Orthorhombic K2Au2I3Cl3 from first principles

This crystal was modelled from Cs2Au2I3Cl3 (Fmm2; itself made from CsAuI3 by substitution) by replacing Cs by K.

GPAW relaxed the cell in PBE, with GPAW's PBE PAW data sets, plane waves to 550 eV, Gaussian smearing of 0.02 eV. That geometry also served for the hybrid HSE06@PBE (GPAW).

Computing times, on virtual CPUs of a shared server
Method | k-points | One run
PBE (GPAW) | 4×4×4 | 3.6 min on 2 CPUs
HSE06@PBE (GPAW) | 2×2×2 | 2.1 min on 2 CPUs
One run is the wall time to compute the 10-atom cell from scratch, at fixed geometry with those k-points, plus any analysis of its bands, orbitals and charges, which differs between methods.

A machine-learned potential finds that this structure, once disturbed, distorts and gains at least 20 meV per atom. Spin-orbit coupling is left out of the properties listed below, though the crystal holds I. The formation energy's elemental references include the I2 molecule. In PBE, the conduction edge lies off the points of symmetry and was only roughly located, which at times puts the electron mass 10% or more off.

The crystal is orthorhombic (Fmm2). Its primitive cell in JSON:
{"lattice_angstrom": [[-5.8034, -5.699, 0.0], [-5.8034, 0.0, -5.748], [0.0, -5.699, -5.748]], "species": ["Cl", "Cl", "Cl", "I", "I", "I", "K", "K", "Au", "Au"], "fractional": [[0.7447, 0.3338, 0.6662], [0.7936, 0.7936, 0.2064], [0.3338, 0.7447, 0.2553], [0.2289, 0.2289, 0.7711], [0.7561, 0.2308, 0.2439], [0.2308, 0.7561, 0.7692], [0.1908, 0.1908, 0.3092], [0.6908, 0.6908, 0.8092], [0.5319, 0.5319, 0.4681], [0.9986, 0.9986, 0.0014]]}

At 0 K, the machine-learned potential PET-MAD-S 1.6+D3(BJ) finds it unstable, with imaginary vibration at the zone centre (down to 54i cm⁻¹).

Property | Method and value
Band gap (eV) | PBE gives 0.53, HSE06@PBE gives 0.90
Formation energy (eV/atom) | PBE gives −0.892
Volume per atom (Å³) | PBE gives 38.02
Harmonic-mean electron mass (m_e) | PBE gives 0.196

In PBE the gap is direct; the valence edge is mainly Au d and I p; the conduction edge is mainly I p and Au d. The machine-learned potential PET-MAD-S 1.6+D3(BJ) disagrees on the volume per atom, giving 33.18 Å³.